Relaxed structures: Cd3B2Ge3C2

In Cd3B2Ge3C2 at 3 GPa, every B atom was replaced by Al, Ga or In. Each began in the structure of Cd3B2Ge3C2, and the atoms and the lattice relaxed at 3 GPa within its symmetry.

Cd3Al2Ge3C2 (P-6m2), at 3 GPa, relaxed in r2SCAN (VASP):
{"group": "P-6m2", "cell": {"a": 3.772, "c": 14.887}, "sites": [["Al", "2g", 0, 0, 0.2232], ["C", "1c", "1/3", "2/3", 0], ["C", "1f", "2/3", "1/3", 0.5], ["Cd", "1a", 0, 0, 0], ["Cd", "2i", "2/3", "1/3", 0.3426], ["Ge", "1b", 0, 0, 0.5], ["Ge", "2h", "1/3", "2/3", 0.1328]]}

Cd3Al2Ge3C2 (P-6m2), at 3 GPa, relaxed in PBEsol (VASP):
{"group": "P-6m2", "cell": {"a": 3.711, "c": 14.982}, "sites": [["Al", "2g", 0, 0, 0.2284], ["C", "1c", "1/3", "2/3", 0], ["C", "1f", "2/3", "1/3", 0.5], ["Cd", "1a", 0, 0, 0], ["Cd", "2i", "2/3", "1/3", 0.3451], ["Ge", "1b", 0, 0, 0.5], ["Ge", "2h", "1/3", "2/3", 0.1323]]}

Cd3Ga2Ge3C2 (P-6m2), at 3 GPa, relaxed in r2SCAN (VASP):
{"group": "P-6m2", "cell": {"a": 3.836, "c": 14.403}, "sites": [["C", "1c", "1/3", "2/3", 0], ["C", "1f", "2/3", "1/3", 0.5], ["Cd", "1a", 0, 0, 0], ["Cd", "2i", "2/3", "1/3", 0.3388], ["Ga", "2g", 0, 0, 0.2213], ["Ge", "1b", 0, 0, 0.5], ["Ge", "2h", "1/3", "2/3", 0.138]]}

Cd3Ga2Ge3C2 (P-6m2), at 3 GPa, relaxed in PBEsol (VASP):
{"group": "P-6m2", "cell": {"a": 3.787, "c": 14.467}, "sites": [["C", "1c", "1/3", "2/3", 0], ["C", "1f", "2/3", "1/3", 0.5], ["Cd", "1a", 0, 0, 0], ["Cd", "2i", "2/3", "1/3", 0.3412], ["Ga", "2g", 0, 0, 0.2249], ["Ge", "1b", 0, 0, 0.5], ["Ge", "2h", "1/3", "2/3", 0.1371]]}

Cd3In2Ge3C2 (P-6m2), at 3 GPa, relaxed in r2SCAN (VASP):
{"group": "P-6m2", "cell": {"a": 3.849, "c": 15.574}, "sites": [["C", "1c", "1/3", "2/3", 0], ["C", "1f", "2/3", "1/3", 0.5], ["Cd", "1a", 0, 0, 0], ["Cd", "2i", "2/3", "1/3", 0.3533], ["Ge", "1b", 0, 0, 0.5], ["Ge", "2h", "1/3", "2/3", 0.1258], ["In", "2g", 0, 0, 0.2329]]}

Cd3In2Ge3C2 (P-6m2), at 3 GPa, relaxed in PBEsol (VASP):
{"group": "P-6m2", "cell": {"a": 3.776, "c": 15.78}, "sites": [["C", "1c", "1/3", "2/3", 0], ["C", "1f", "2/3", "1/3", 0.5], ["Cd", "1a", 0, 0, 0], ["Cd", "2i", "2/3", "1/3", 0.3556], ["Ge", "1b", 0, 0, 0.5], ["Ge", "2h", "1/3", "2/3", 0.1251], ["In", "2g", 0, 0, 0.2362]]}
